Relaxed structures: GaAlNAs

The amount of Si in GaAlNAs was varied, by putting it in place of one Ga atom in cells of 32 and 16 atoms. In each cell the atoms and the lattice relaxed.

Si substituting for Ga in GaAlNAs (Pmm2), 12.5% Si, relaxed in PBE (VASP):
{"group": "Fmm2", "cell": {"a": 14.267, "b": 14.952, "c": 9.995}, "sites": [["Al", "16e", 0.1242, 0.1207, 0.2142], ["Al", "16e", 0.1251, 0.1234, 0.7216], ["As", "8d", 0.1213, 0, 0.8808], ["As", "8d", 0.1281, 0, 0.374], ["As", "16e", 0.1267, 0.248, 0.3669], ["Ga", "4a", 0, 0, 0.5255], ["Ga", "8b", 0.25, 0.25, 0.031], ["Ga", "8c", 0, 0.2276, 0.5149], ["Ga", "8d", 0.2498, 0, 0.533], ["N", "8c", 0, 0.1023, 0.1287], ["N", "8c", 0, 0.1195, 0.6335], ["N", "16e", 0.2491, 0.1245, 0.6342], ["Si", "4a", 0, 0, 0.0356]]}

Si substituting for Ga in GaAlNAs (Pmm2), 25% Si, relaxed in PBE (VASP):
16
Lattice="0 -7.1101 0 4.9519 -3.5551 -3.7233 4.9519 3.5551 3.7233" pbc="T T T"
N 6.203 -3.555 -2.194
Al 7.094 -8.875 -1.936
N 6.255 -7.11 -1.891
Al 7.094 -5.345 -1.936
As 3.75 -5.304 0
As 8.595 -5.349 0
Ga 0.278 -3.555 0
Ga 5.339 -3.555 0
As 3.75 -1.807 0
As 8.595 -1.761 0
Si 0.27 0 0
Ga 5.265 0 0
Al 7.094 -1.765 1.936
N 6.255 0 1.891
Al 7.094 1.765 1.936
N 6.203 -3.555 2.194
